Relaxed structures: Ga4Al2PAs5

In Ga4Al2PAs5, one Ga atom in 12 (site 4 of 4) was replaced by Ti, Zn or In. All runs used one cell of 36 atoms, in which the atoms and the lattice relaxed.

Ti substituting for Ga (site 4 of 4) in Ga4Al2PAs5 (P3m1), 1 in 12, spin-polarized, relaxed in PBEsol (VASP):
{"group": "P31m", "cell": {"a": 6.884, "c": 19.689}, "sites": [["Al", "1a", 0, 0, 0.1688], ["Al", "2b", "1/3", "2/3", 0.1695], ["Al", "3c", 0, 0.665, 0.6632], ["As", "1a", 0, 0, 0.2942], ["As", "1a", 0, 0, 0.6214], ["As", "1a", 0, 0, 0.96], ["As", "2b", "1/3", "2/3", 0.2947], ["As", "2b", "1/3", "2/3", 0.6204], ["As", "2b", "1/3", "2/3", 0.958], ["As", "3c", 0, 0.6652, 0.7884], ["As", "3c", 0, 0.6659, 0.1269], ["Ga", "1a", 0, 0, 0.4963], ["Ga", "2b", "1/3", "2/3", 0.4953], ["Ga", "2b", "1/3", "2/3", 0.8325], ["Ga", "3c", 0, 0.6648, 0.002], ["Ga", "3c", 0, 0.667, 0.3377], ["P", "3c", 0, 0.6669, 0.4581], ["Ti", "1a", 0, 0, 0.8333]]}

Zn substituting for Ga (site 4 of 4) in Ga4Al2PAs5 (P3m1), 1 in 12, relaxed in PBEsol (VASP):
{"group": "P31m", "cell": {"a": 6.851, "c": 19.701}, "sites": [["Al", "1a", 0, 0, 0.1687], ["Al", "2b", "1/3", "2/3", 0.1694], ["Al", "3c", 0, 0.6651, 0.6648], ["As", "1a", 0, 0, 0.2939], ["As", "1a", 0, 0, 0.6215], ["As", "1a", 0, 0, 0.9565], ["As", "2b", "1/3", "2/3", 0.2945], ["As", "2b", "1/3", "2/3", 0.6204], ["As", "2b", "1/3", "2/3", 0.9572], ["As", "3c", 0, 0.6658, 0.1259], ["As", "3c", 0, 0.6693, 0.7894], ["Ga", "1a", 0, 0, 0.4968], ["Ga", "2b", "1/3", "2/3", 0.4959], ["Ga", "2b", "1/3", "2/3", 0.8323], ["Ga", "3c", 0, 0.6671, 0.3381], ["Ga", "3c", 0, 0.6694, 0.0014], ["P", "3c", 0, 0.6671, 0.4581], ["Zn", "1a", 0, 0, 0.8341]]}

In substituting for Ga (site 4 of 4) in Ga4Al2PAs5 (P3m1), 1 in 12, relaxed in PBEsol (VASP):
{"group": "P31m", "cell": {"a": 6.901, "c": 19.718}, "sites": [["Al", "1a", 0, 0, 0.1683], ["Al", "2b", "1/3", "2/3", 0.1702], ["Al", "3c", 0, 0.6634, 0.6622], ["As", "1a", 0, 0, 0.2937], ["As", "1a", 0, 0, 0.6222], ["As", "1a", 0, 0, 0.9647], ["As", "2b", "1/3", "2/3", 0.2952], ["As", "2b", "1/3", "2/3", 0.619], ["As", "2b", "1/3", "2/3", 0.9585], ["As", "3c", 0, 0.6481, 0.7871], ["As", "3c", 0, 0.6648, 0.1274], ["Ga", "1a", 0, 0, 0.4966], ["Ga", "2b", "1/3", "2/3", 0.4944], ["Ga", "2b", "1/3", "2/3", 0.8333], ["Ga", "3c", 0, 0.6638, 0.0027], ["Ga", "3c", 0, 0.6678, 0.3376], ["In", "1a", 0, 0, 0.8325], ["P", "3c", 0, 0.6677, 0.4578]]}
